Relaxed structures: PtS2

Shear strain was applied to PtS2 between [1-100] and [0001]. The strain is the decrease of the right angle between them, in hundredths of a radian. Only the atoms relaxed in the strained cells.

PtS2 (P-3m1), relaxed in HSE06+D3 (VASP):
{"group": "P-3m1", "cell": {"a": 3.534, "c": 5.121}, "sites": [["Pt", "1a", 0, 0, 0], ["S", "2d", "1/3", "2/3", 0.2357]]}

PtS2 (P-3m1), relaxed in r2SCAN+D3(BJ)-ATM (our DFT code):
{"group": "P-3m1", "cell": {"a": 3.55, "c": 5.212}, "sites": [["Pt", "1a", 0, 0, 0], ["S", "2d", "1/3", "2/3", 0.2353]]}

PtS2 (P-3m1), relaxed in vdW-DF-cx (SIESTA) (doubtful: it relaxed to a cell whose proportions differ from the given one's by over 8%):
{"group": "P-3m1", "cell": {"a": 3.591, "c": 4.654}, "sites": [["Pt", "1a", 0, 0, 0], ["S", "2d", "1/3", "2/3", 0.2639]]}

PtS2 (P-3m1), +1.12% shear strain between [1-100] and [0001], relaxed in HSE06+D3 (VASP):
{"group": "C2/m", "cell": {"a": 6.122, "b": 3.534, "c": 5.121, "beta": 90.64}, "sites": [["Pt", "2a", 0, 0, 0], ["S", "4i", 0.1687, 0.5, 0.2357]]}

PtS2 (P-3m1), +1.12% shear strain between [1-100] and [0001], relaxed in rVV10 (our DFT code):
{"group": "C2/m", "cell": {"a": 6.279, "b": 3.625, "c": 5.034, "beta": 90.64}, "sites": [["Pt", "2a", 0, 0, 0], ["S", "4i", 0.1686, 0.5, 0.2466]]}

PtS2 (P-3m1), +1.12% shear strain between [1-100] and [0001], relaxed in r2SCAN+D3(BJ) (our DFT code):
{"group": "C2/m", "cell": {"a": 6.152, "b": 3.552, "c": 5.09, "beta": 90.64}, "sites": [["Pt", "2a", 0, 0, 0], ["S", "4i", 0.1687, 0.5, 0.2402]]}

PtS2 (P-3m1), +1.12% shear strain between [1-100] and [0001], relaxed in r2SCAN+D3(BJ)-ATM (our DFT code):
{"group": "C2/m", "cell": {"a": 6.15, "b": 3.55, "c": 5.213, "beta": 90.64}, "sites": [["Pt", "2a", 0, 0, 0], ["S", "4i", 0.1687, 0.5, 0.2352]]}

PtS2 (P-3m1), +1.12% shear strain between [1-100] and [0001], relaxed in vdW-DF-cx (SIESTA) (doubtful: it relaxed to a cell whose proportions differ from the given one's by over 8%):
{"group": "C2/m", "cell": {"a": 6.219, "b": 3.59, "c": 4.654, "beta": 90.64}, "sites": [["Pt", "2a", 0, 0, 0], ["S", "4i", 0.1684, 0.5, 0.2639]]}

PtS2 (P-3m1), +2.25% shear strain between [1-100] and [0001], relaxed in HSE06+D3 (VASP):
{"group": "C2/m", "cell": {"a": 6.122, "b": 3.534, "c": 5.121, "beta": 91.29}, "sites": [["Pt", "2a", 0, 0, 0], ["S", "4i", 0.1708, 0.5, 0.2356]]}

PtS2 (P-3m1), +2.25% shear strain between [1-100] and [0001], relaxed in rVV10 (our DFT code):
{"group": "C2/m", "cell": {"a": 6.28, "b": 3.625, "c": 5.035, "beta": 91.29}, "sites": [["Pt", "2a", 0, 0, 0], ["S", "4i", 0.1706, 0.5, 0.2466]]}

PtS2 (P-3m1), +2.25% shear strain between [1-100] and [0001], relaxed in r2SCAN+D3(BJ) (our DFT code):
{"group": "C2/m", "cell": {"a": 6.152, "b": 3.552, "c": 5.09, "beta": 91.29}, "sites": [["Pt", "2a", 0, 0, 0], ["S", "4i", 0.1707, 0.5, 0.2402]]}

PtS2 (P-3m1), +2.25% shear strain between [1-100] and [0001], relaxed in r2SCAN+D3(BJ)-ATM (our DFT code):
{"group": "C2/m", "cell": {"a": 6.15, "b": 3.55, "c": 5.213, "beta": 91.29}, "sites": [["Pt", "2a", 0, 0, 0], ["S", "4i", 0.1708, 0.5, 0.2352]]}

PtS2 (P-3m1), +2.25% shear strain between [1-100] and [0001], relaxed in vdW-DF-cx (SIESTA) (doubtful: it relaxed to a cell whose proportions differ from the given one's by over 8%):
{"group": "C2/m", "cell": {"a": 6.219, "b": 3.59, "c": 4.654, "beta": 91.29}, "sites": [["Pt", "2a", 0, 0, 0], ["S", "4i", 0.1703, 0.5, 0.2638]]}

PtS2 (P-3m1), +3.38% shear strain between [1-100] and [0001], relaxed in HSE06+D3 (VASP):
{"group": "C2/m", "cell": {"a": 6.123, "b": 3.534, "c": 5.121, "beta": 91.94}, "sites": [["Pt", "2a", 0, 0, 0], ["S", "4i", 0.1728, 0.5, 0.2356]]}

PtS2 (P-3m1), +3.38% shear strain between [1-100] and [0001], relaxed in rVV10 (our DFT code):
{"group": "C2/m", "cell": {"a": 6.28, "b": 3.625, "c": 5.035, "beta": 91.94}, "sites": [["Pt", "2a", 0, 0, 0], ["S", "4i", 0.1725, 0.5, 0.2465]]}

PtS2 (P-3m1), +3.38% shear strain between [1-100] and [0001], relaxed in r2SCAN+D3(BJ) (our DFT code):
{"group": "C2/m", "cell": {"a": 6.153, "b": 3.552, "c": 5.091, "beta": 91.94}, "sites": [["Pt", "2a", 0, 0, 0], ["S", "4i", 0.1727, 0.5, 0.2401]]}

PtS2 (P-3m1), +3.38% shear strain between [1-100] and [0001], relaxed in LDA (Quantum ESPRESSO) (doubtful: it relaxed to a cell whose proportions differ from the given one's by over 8%):
{"group": "C2/m", "cell": {"a": 6.168, "b": 3.561, "c": 4.515, "beta": 91.94}, "sites": [["Pt", "2a", 0, 0, 0], ["S", "4i", 0.1719, 0.5, 0.2628]]}

PtS2 (P-3m1), +3.38% shear strain between [1-100] and [0001], relaxed in r2SCAN+D3(BJ)-ATM (our DFT code):
{"group": "C2/m", "cell": {"a": 6.15, "b": 3.55, "c": 5.213, "beta": 91.94}, "sites": [["Pt", "2a", 0, 0, 0], ["S", "4i", 0.1729, 0.5, 0.2352]]}

PtS2 (P-3m1), +3.38% shear strain between [1-100] and [0001], relaxed in vdW-DF-cx (SIESTA) (doubtful: it relaxed to a cell whose proportions differ from the given one's by over 8%):
{"group": "C2/m", "cell": {"a": 6.219, "b": 3.59, "c": 4.654, "beta": 91.94}, "sites": [["Pt", "2a", 0, 0, 0], ["S", "4i", 0.1721, 0.5, 0.2637]]}
